Crystal record: Pb4S2SeTe (Pmm2)

The starting structure is that of PbS (Cmcm), with 1/4 of the S replaced by Se and 1/4 of the S replaced by Te in one ordered arrangement.

We optimised the atoms and lattice with plane-wave rev-vdW-DF2 in VASP, keeping the symmetry. We then ran the hybrid PBE0@PBE (GPAW) and r2SCAN (VASP) on the result.

Computing times, on virtual CPUs of a shared server
Method | k-points | One run
rev-vdW-DF2 (VASP) | 6×6×2 | not given
r2SCAN (VASP) | 6×6×2 | not given
PBE0@PBE (GPAW) | 4×3×1 | 62 s on 2 CPUs
One run is the wall time to compute the 8-atom cell from scratch, at fixed geometry with those k-points, plus any analysis of its bands, orbitals and charges, which differs between methods.

A machine-learned potential finds that this structure, once disturbed, distorts and gains at least 45 meV per atom. The PBE0@PBE k-mesh misses a band edge, which was reached by a step of 0.53 eV along the rev-vdW-DF2 bands. Spin-orbit coupling is left out of the properties listed below, though the crystal holds Pb and Te. The formation energy's elemental references include the S8 molecule.

The crystal is orthorhombic (Pmm2). Its primitive cell in extended XYZ format, in Å:
8
Lattice="4.2808 0 0 0 4.4849 0 0 0 12.053" pbc="T T T"
S 0 0 7.565
S 0 2.242 4.433
Se 2.14 0 1.704
Te 2.14 2.242 10.533
Pb 2.14 0 4.517
Pb 2.14 2.242 7.471
Pb 0 0 10.283
Pb 0 2.242 1.706

Property | Method and value
Band gap (eV) | rev-vdW-DF2 gives 0.21, PBE0@PBE gives 1.10, r2SCAN gives 0.41
Formation energy (eV/atom) | rev-vdW-DF2 gives −0.488
Volume per atom (Å³) | rev-vdW-DF2 gives 28.93
Harmonic-mean electron mass (m_e) | r2SCAN gives 0.288
Harmonic-mean hole mass (m_e) | r2SCAN gives 0.26
Highest TO phonon at Γ (cm⁻¹) | rev-vdW-DF2 gives 231

The polar vibrations of monochalcogenides of Ge, Sn or Pb are sensitive to the pseudopotential, the basis and, with a narrow gap or none, the k-mesh. Under one functional, two programs can differ on them by tens of cm⁻¹, and even on whether the cell is stable, so a difference between methods needn't come from the functional. At 0 K, rev-vdW-DF2 finds it unstable, with imaginary vibration at the zone centre (down to 55i cm⁻¹).